Crystal record: NaSbW2O8 (I-4)

This crystal was modelled from AgBiW2O8 (I-4) by replacing Ag by Na, then replacing Bi by Sb.

HSE06: hybrid DFT (our DFT code), gave the structure
r2SCAN: meta-GGA DFT (our DFT code), relaxed for itself
PET-OMAD-S: machine-learned potential, relaxed for itself

Computing times, on virtual CPUs of a shared AMD EPYC server
Method | k-points | One run
HSE06 (our DFT code) | 4×4×4 | 54 s on 2 CPUs
r2SCAN (our DFT code) | 6×6×6 | 59 s on 1 CPU
SCAN (VASP) | 6×6×6 | not given
MS-B86bl (VASP) | 6×6×6 | not given
r2SCAN0 (our DFT code) | 3×3×3 | 67 s on 1 CPU
HSE06+BSE (VASP) | 6×6×6 | not given
PET-OMAD-S | n/a | under 1 s on 1 CPU
One run is the wall time to compute the 12-atom cell from scratch, at fixed geometry with those k-points, plus any analysis of its bands, orbitals and charges, which differs between methods. Semilocal runs correct the energies, forces and stresses of HSE06 (our DFT code) and r2SCAN0 (our DFT code) for a coarse k-mesh, and a single run's time leaves them out. The time of a method with +BSE in its name includes its semilocal bands and screening, but not the run whose gap it borrows.

A machine-learned potential finds that this structure, once disturbed, distorts and gains at least 35 meV per atom. Spin-orbit coupling is left out of the properties listed below, though the crystal holds Sb and W.

data_NaSbW2O8
_symmetry_space_group_name_H-M 'I-4'
_symmetry_Int_Tables_number 82
_cell_length_a 5.23
_cell_length_b 5.23
_cell_length_c 11.313
_cell_angle_alpha 90
_cell_angle_beta 90
_cell_angle_gamma 90
loop_
_atom_site_label
_atom_site_fract_x
_atom_site_fract_y
_atom_site_fract_z
O1 0.3531 0.2591 0.0886
O2 0.2404 0.338 0.3329
Na1 0 0 0
W1 0 0 0.5
W2 0 0.5 0.25
Sb1 0.5 0 0.25

Property | HSE06 | r2SCAN | PET-OMAD-S
Band gap (eV) | 3.34 | 2.50 | n/a
Formation energy (eV/atom) | −1.889 | −2.080 | n/a
Volume per atom (Å³) | 12.89 | 12.76 | 12.70
Harmonic-mean electron mass (m_e) | n/a | 1.087 | n/a
Harmonic-mean hole mass (m_e) | n/a | 1.19 | n/a
Highest TO phonon at Γ (cm⁻¹) | 932 | 905 | 882

In HSE06 the gap is indirect. r2SCAN0 typically makes a semiconductor's gap 0.7 eV too wide. The hybrid r2SCAN0 in our DFT code disagrees on the band gap, giving 4.22 eV. Excitons were added by the Bethe-Salpeter equation (HSE06+BSE, in VASP), on r2SCAN bands moved rigidly to the gap of HSE06. In tests, such excitons' binding energies lay 10 to 90% above those of published calculations. The ions are held still. In a polar crystal their screening weakens the real binding, at times severalfold if it is well under 1 eV. The equation's k-mesh and limited bands can put its refractive index 5% off, or 10% near the absorption edge. HSE06's gap is often 1 to 3 eV too narrow in a wide-gap crystal, and about 1 eV in a thin film, which puts the excitons too low by as much, and an index up to 15% too high. In HSE06+BSE, the lowest direct exciton's binding energy is 0.55 eV, the lowest bright exciton's energy is 3.34 eV and the mean refractive index at 589 nm is 2.50. The binding energy counts from the smallest direct gap, and that exciton is bright.

At 0 K, HSE06 finds it unstable, with imaginary vibration at the zone centre (down to 129i cm⁻¹).